Relaxed structures: RbInBiH

One point defect at a time was put into RbInBiH: H vacancy; Bi-on-In antisite; Bi vacancy. The perfect cell has 32 atoms. Its lattice was held, and the atoms relaxed.

RbInBiH (R3m), relaxed in r2SCAN+D3(BJ):
{"group": "R3m", "cell": {"a": 4.683, "c": 19.978}, "sites": [["Bi", "3a", 0, 0, 0.1991], ["H", "3a", 0, 0, 0.386], ["In", "3a", 0, 0, 0.4775], ["Rb", "3a", 0, 0, 0.9992]]}

A neutral H vacancy in RbInBiH (R3m), 32-atom cell, spin-polarized, relaxed in r2SCAN:
{"group": "R3m", "cell": {"a": 9.425, "c": 40.479}, "sites": [["Bi", "3a", 0, 0, 0.1002], ["Bi", "3a", 0, 0, 0.5996], ["Bi", "9b", 0.0005, 0.5003, 0.099], ["Bi", "9b", 0.1688, 0.3376, 0.9318], ["H", "3a", 0, 0, 0.6937], ["H", "9b", 0.0038, 0.5019, 0.6938], ["H", "9b", 0.1671, 0.3341, 0.5276], ["In", "3a", 0, 0, 0.2345], ["In", "3a", 0, 0, 0.7389], ["In", "9b", 0.0012, 0.5006, 0.7391], ["In", "9b", 0.1671, 0.3341, 0.5729], ["Rb", "3a", 0, 0, 0.5004], ["Rb", "3a", 0, 0, 0.9988], ["Rb", "9b", 0.0006, 0.5003, 0.9995], ["Rb", "9b", 0.0079, 0.5039, 0.4991]]}

A neutral H vacancy in RbInBiH (R3m), 32-atom cell, spin-polarized, relaxed in PBEsol:
{"group": "R3m", "cell": {"a": 9.356, "c": 39.637}, "sites": [["Bi", "3a", 0, 0, 0.1007], ["Bi", "3a", 0, 0, 0.6003], ["Bi", "9b", 0.0002, 0.5001, 0.0996], ["Bi", "9b", 0.168, 0.3359, 0.9325], ["H", "3a", 0, 0, 0.6925], ["H", "9b", 0.003, 0.5015, 0.6927], ["H", "9b", 0.1669, 0.3339, 0.5264], ["In", "3a", 0, 0, 0.2359], ["In", "3a", 0, 0, 0.7387], ["In", "9b", 0.0001, 0.5001, 0.2394], ["In", "9b", 0.0008, 0.5004, 0.7391], ["Rb", "3a", 0, 0, 0.5004], ["Rb", "3a", 0, 0, 0.9997], ["Rb", "9b", 0.0008, 0.5004, 0], ["Rb", "9b", 0.0073, 0.5037, 0.4992]]}

A neutral H vacancy in RbInBiH (R3m), 32-atom cell, spin-polarized, relaxed in r2SCAN+D3(BJ):
{"group": "R3m", "cell": {"a": 9.367, "c": 39.956}, "sites": [["Bi", "3a", 0, 0, 0.3994], ["Bi", "3a", 0, 0, 0.8999], ["Bi", "9b", 0.0054, 0.5027, 0.901], ["Bi", "9b", 0.1671, 0.3341, 0.7339], ["H", "3a", 0, 0, 0.8068], ["H", "9b", 0.0009, 0.5004, 0.3061], ["H", "9b", 0.1687, 0.3374, 0.1401], ["In", "3a", 0, 0, 0.2661], ["In", "3a", 0, 0, 0.7611], ["In", "9b", 0.0011, 0.5006, 0.2603], ["In", "9b", 0.1674, 0.3347, 0.0944], ["Rb", "3a", 0, 0, 0.5014], ["Rb", "3a", 0, 0, 0.9994], ["Rb", "9b", 0.1669, 0.3339, 0.8338], ["Rb", "9b", 0.1705, 0.3409, 0.3341]]}

A neutral Bi vacancy in RbInBiH (R3m), 32-atom cell, spin-polarized, relaxed in r2SCAN:
{"group": "R3m", "cell": {"a": 9.425, "c": 40.479}, "sites": [["Bi", "3a", 0, 0, 0.5992], ["Bi", "9b", 0.0039, 0.5019, 0.0992], ["Bi", "9b", 0.1691, 0.3381, 0.9311], ["H", "3a", 0, 0, 0.1897], ["H", "3a", 0, 0, 0.6955], ["H", "9b", 0.0212, 0.5106, 0.6951], ["H", "9b", 0.167, 0.334, 0.5265], ["In", "3a", 0, 0, 0.2357], ["In", "3a", 0, 0, 0.7409], ["In", "9b", 0, 0.5, 0.2385], ["In", "9b", 0.0231, 0.5115, 0.7412], ["Rb", "3a", 0, 0, 0.5001], ["Rb", "3a", 0, 0, 0.9955], ["Rb", "9b", 0.0014, 0.5007, 0.001], ["Rb", "9b", 0.0033, 0.5017, 0.4976]]}

A neutral Bi vacancy in RbInBiH (R3m), 32-atom cell, spin-polarized, relaxed in PBEsol:
{"group": "R3m", "cell": {"a": 9.356, "c": 39.637}, "sites": [["Bi", "3a", 0, 0, 0.5999], ["Bi", "9b", 0.0055, 0.5027, 0.0998], ["Bi", "9b", 0.1695, 0.3389, 0.9319], ["H", "3a", 0, 0, 0.1886], ["H", "3a", 0, 0, 0.6949], ["H", "9b", 0.0221, 0.511, 0.6939], ["H", "9b", 0.1674, 0.3348, 0.5256], ["In", "3a", 0, 0, 0.2354], ["In", "3a", 0, 0, 0.7413], ["In", "9b", 0.0248, 0.5124, 0.7411], ["In", "9b", 0.1668, 0.3336, 0.5719], ["Rb", "3a", 0, 0, 0.5008], ["Rb", "3a", 0, 0, 0.9955], ["Rb", "9b", 0.0012, 0.5006, 0.0014], ["Rb", "9b", 0.0034, 0.5017, 0.4979]]}

A neutral Bi vacancy in RbInBiH (R3m), 32-atom cell, spin-polarized, relaxed in r2SCAN+D3(BJ):
{"group": "R3m", "cell": {"a": 9.367, "c": 39.956}, "sites": [["Bi", "3a", 0, 0, 0.4003], ["Bi", "9b", 0.0056, 0.5028, 0.4018], ["Bi", "9b", 0.1692, 0.3383, 0.2338], ["H", "3a", 0, 0, 0.3048], ["H", "3a", 0, 0, 0.811], ["H", "9b", 0.0011, 0.5006, 0.8072], ["H", "9b", 0.1786, 0.3572, 0.6385], ["In", "3a", 0, 0, 0.2588], ["In", "3a", 0, 0, 0.7646], ["In", "9b", 0.0001, 0.5, 0.7615], ["In", "9b", 0.1801, 0.3602, 0.592], ["Rb", "3a", 0, 0, 0.0049], ["Rb", "3a", 0, 0, 0.4996], ["Rb", "9b", 0.1675, 0.335, 0.3322], ["Rb", "9b", 0.168, 0.336, 0.836]]}
